Relaxed structures: ZnSnBr6

In a sheet of ZnSnBr6, one Sn atom in 4 was replaced by Al or Fe. All runs used one cell of 32 atoms, in which the atoms and the in-plane lattice relaxed.

A sheet of ZnSnBr6, relaxed in PBE (GPAW):
32
Lattice="13.4747 0 0 -6.7374 11.6695 0 0 0 16.0453" pbc="T T F"
Br 1.201 2.091 6.492
Br 7.938 2.091 6.492
Br -2.159 3.749 6.492
Br 4.579 3.749 6.492
Br 0.958 5.829 6.492
Br 7.695 5.829 6.492
Br -2.168 7.925 6.492
Br 4.57 7.925 6.492
Br -5.527 9.584 6.492
Br 1.21 9.584 6.492
Br -2.411 11.664 6.492
Br 4.326 11.664 6.492
Sn 3.369 1.945 8.022
Sn 10.106 1.945 8.022
Zn 0 3.89 8.022
Zn 6.737 3.89 8.022
Sn 0 7.78 8.022
Sn 6.737 7.78 8.022
Zn -3.369 9.725 8.022
Zn 3.369 9.725 8.022
Br -1.201 2.091 9.552
Br 5.536 2.091 9.552
Br 2.159 3.749 9.552
Br 8.896 3.749 9.552
Br -0.958 5.829 9.552
Br 5.78 5.829 9.552
Br -4.57 7.925 9.552
Br 2.168 7.925 9.552
Br -1.21 9.584 9.552
Br 5.527 9.584 9.552
Br -4.326 11.664 9.552
Br 2.411 11.664 9.552

Al substituting for Sn in a sheet of ZnSnBr6, 1 in 4, spin-polarized, relaxed in PBE (GPAW):
32
Lattice="13.3595 0 0 -6.6797 11.5696 0 0 0 16.0453" pbc="T T F"
Br 7.865 2.055 6.471
Br -2.103 3.72 6.5
Br 7.613 5.747 6.5
Br 0.968 5.784 6.471
Br 4.518 7.836 6.493
Br -2.17 7.888 6.5
Br -5.493 9.516 6.471
Br 1.187 9.524 6.493
Br 4.314 11.564 6.493
Br 4.272 0.106 6.552
Br 1.296 2.032 6.552
Br 4.452 3.646 6.552
Al 3.34 1.928 8.022
Sn 10.02 1.937 8.022
Zn 0.09 3.804 8.022
Zn 6.59 3.804 8.022
Sn -0.008 7.709 8.022
Sn 6.688 7.709 8.022
Zn 3.34 9.641 8.022
Zn -3.34 9.746 8.022
Br 2.408 0.106 9.492
Br 5.384 2.032 9.492
Br 2.228 3.646 9.492
Br 8.783 3.72 9.544
Br -0.933 5.747 9.544
Br -4.51 7.888 9.544
Br -1.185 2.055 9.573
Br 5.712 5.784 9.573
Br 2.162 7.836 9.55
Br -1.187 9.516 9.573
Br 5.493 9.524 9.55
Br 2.365 11.564 9.55
